Relaxed structures: CoIn2TiO6

In CoIn2TiO6, every Co atom was replaced by Cr, Mn, Fe or Ni. Each began in the structure of CoIn2TiO6, and the atoms and the lattice relaxed within its symmetry.

MnIn2TiO6 (P-6m2), held on the lattice of CoIn2TiO6, spin-polarized, relaxed in LDA (VASP):
{"group": "P-6m2", "cell": {"a": 3.306, "c": 11.762}, "sites": [["In", "2i", "2/3", "1/3", 0.242], ["Mn", "1c", "1/3", "2/3", 0], ["O", "1e", "2/3", "1/3", 0], ["O", "1f", "2/3", "1/3", 0.5], ["O", "2g", 0, 0, 0.3338], ["O", "2h", "1/3", "2/3", 0.161], ["Ti", "1b", 0, 0, 0.5]]}
